Crystal record: HfV3C4 (R-3m)

The starting structure is that of ZrNb3C4 (R-3m), with Nb replaced by V and Zr replaced by Hf.

How was it computed?
The geometry is from r2SCAN (our DFT code, 500 eV cutoff) under symmetry constraints. Single-point runs followed with the hybrid HSE06 (our DFT code). Values from PBEsol (our DFT code) and the machine-learned potential MACE-MPA-0 follow a separate relaxation.

Computing times, on virtual CPUs of a shared AMD EPYC server
Method | k-points | One run
r2SCAN (our DFT code) | 15×15×15 | 2.1 min on 2 CPUs
r2SCAN (VASP) | 15×15×15 | not given
PBEsol (our DFT code) | 15×15×15 | 2 min on 1 CPU
r2SCAN+SOC (our DFT code) | 15×15×15 | 2.2 min on 4 CPUs
HSE06 (our DFT code) | 14×14×14 | 2.3 min on 16 CPUs
HSE12s (our DFT code) | 14×14×14 | 1.8 min on 16 CPUs
MACE-MPA-0 | n/a | under 1 s on 1 CPU
One run is the wall time to compute the 8-atom cell from scratch, at fixed geometry with those k-points, plus any analysis of its bands, orbitals and charges, which differs between methods.

The formation energy's elemental references include diamond-cubic C. HSE06 tends to make a metal's bands too wide and its moments too large, so a GGA is often nearer to measurement. The density of states is a broadened average over interpolated bands, and can be 20% or more from the value at the Fermi level itself.

Where are the atoms?
The crystal is trigonal (R-3m). Its primitive cell in extended XYZ format, in Å:
8
Lattice="-3.0303 0 0 -1.5152 -2.6243 0 1.5152 0.8748 9.819" pbc="T T T"
C -1.515 -0.875 1.403
C 0 0 3.74
C -1.515 -0.875 8.416
C -3.03 -1.75 6.079
V 0 0 7.237
V -1.515 -0.875 4.91
V -3.03 -1.75 2.582
Hf 0 0 0

What does the calculation predict?
Property | Method and value
Formation energy (eV/atom) | r2SCAN gives −0.649, PBEsol gives −0.578, MACE-MPA-0 gives −0.511
Volume per atom (Å³) | r2SCAN gives 9.76, PBEsol gives 9.56, MACE-MPA-0 gives 9.85
Bulk modulus (GPa) | PBEsol gives 301, MACE-MPA-0 gives 310
Density of states at E_F (states/eV per atom) | r2SCAN gives 0.47, HSE06 gives 0.37, PBEsol gives 0.48
Shear modulus (GPa) | PBEsol gives 207, MACE-MPA-0 gives 178
Debye temperature from elasticity (K) | PBEsol gives 778, MACE-MPA-0 gives 729

It has no band gap in r2SCAN, and the states at the Fermi level are mainly V d. It has none in HSE06 or HSE12s either.

What is known of its stability?
At 0 K, PBEsol finds no imaginary vibration at the zone centre.